Relaxed structures: NiO

In a sheet of NiO, every Ni atom was replaced by Cu, Ge or Pb. Each began in the structure of NiO, and the atoms and the in-plane lattice relaxed within its symmetry.

A sheet of GeO, held on the lattice of NiO, relaxed in PBEsol (VASP):
4
Lattice="3.7738 0 0 0 3.7738 0 0 0 15.2225" pbc="T T F"
Ge 0 1.887 6.635
O 0 0 7.611
O 1.887 1.887 7.611
Ge 1.887 0 8.587
